Crystal record: Li3PSe4 (I-43m)

This crystal was built from Na3PSe4 (I-43m) by replacing Na by Li.

VASP relaxed the cell in PBEsol, with PBE PAW potentials (Li_sv, P, Se), a 520 eV cutoff, Gaussian smearing of 0.1 eV. That geometry also served for r2SCAN (VASP). A copy was also relaxed with the machine-learned potential PET-OMAD-S.

Computing times, on virtual CPUs of a shared server
Method | k-points | Work | Runs | Total CPU time
PBEsol (VASP) | 8×8×8 | 6 cells of 8 atoms, relaxed, some with phonons and elastic constants | 96 | 12 h
r2SCAN (VASP) | 8×8×8 | 6 cells of 8 atoms, fixed geometry | 19 | 1.9 h
PET-OMAD-S | n/a | 6 cells of 8 atoms, relaxed, some with phonons and elastic constants | 92 | 0.5 min
This crystal was computed as one of a series. A total includes any relaxation, mostly from another method's geometry, and further runs for band edges, spin states, other properties or references, whose cells and meshes can differ.

A machine-learned potential finds that this structure, once disturbed, distorts and gains at least 30 meV per atom. The formation energy's elemental references include orthorhombic P.

Cubic, I-43m (No. 217), with a = 6.830 Å
Li 6b (0, 0, 1/2)
P 2a (0, 0, 0)
Se 8c (0.312, 0.312, 0.312)

Li has 8 Se at 2.80 to 3.28 Å; P has 4 Se at 2.22 Å.

Property | Method and value
Band gap (eV) | PBEsol gives 0.52, r2SCAN gives 0.92
Formation energy (eV/atom) | PBEsol gives −0.733, PET-OMAD-S gives −0.741
Volume per atom (Å³) | PBEsol gives 19.92, PET-OMAD-S gives 19.77
Highest TO phonon at Γ (cm⁻¹) | PBEsol gives 414, PET-OMAD-S gives 410

In PBEsol the gap is direct; the valence edge is mainly Se p; the conduction edge is mainly Se p and P s.

At 0 K, PBEsol finds almost no stiffness against one strain.